Relaxed structures: TiCo

In TiCo, one Ti atom in 16 was replaced by V, Mn or Pb. All runs used one cell of 32 atoms, in which the atoms and the lattice relaxed.

V substituting for Ti in TiCo (Pm-3m), 1 in 16, spin-polarized, relaxed in PBEsol:
{"group": "Fm-3m", "cell": {"a": 11.743}, "sites": [["Co", "32f", 0.1247, 0.1247, 0.3753], ["Co", "32f", 0.1258, 0.1258, 0.1258], ["Ti", "4b", 0, 0, 0.5], ["Ti", "8c", 0.25, 0.25, 0.25], ["Ti", "24d", 0, 0.25, 0.25], ["Ti", "24e", 0, 0, 0.2461], ["V", "4a", 0, 0, 0]]}

Mn substituting for Ti in TiCo (Pm-3m), 1 in 16, spin-polarized, relaxed in PBEsol:
{"group": "Fm-3m", "cell": {"a": 11.736}, "sites": [["Co", "32f", 0.1247, 0.1247, 0.3753], ["Co", "32f", 0.1253, 0.1253, 0.1253], ["Mn", "4a", 0, 0, 0], ["Ti", "4b", 0, 0, 0.5], ["Ti", "8c", 0.25, 0.25, 0.25], ["Ti", "24d", 0, 0.25, 0.25], ["Ti", "24e", 0, 0, 0.2458]]}

Pb substituting for Ti in TiCo (Pm-3m), 1 in 16, spin-polarized, relaxed in PBEsol:
{"group": "Fm-3m", "cell": {"a": 11.829}, "sites": [["Co", "32f", 0.1236, 0.1236, 0.3764], ["Co", "32f", 0.1308, 0.1308, 0.1308], ["Pb", "4a", 0, 0, 0], ["Ti", "4b", 0, 0, 0.5], ["Ti", "8c", 0.25, 0.25, 0.25], ["Ti", "24d", 0, 0.25, 0.25], ["Ti", "24e", 0, 0, 0.2507]]}
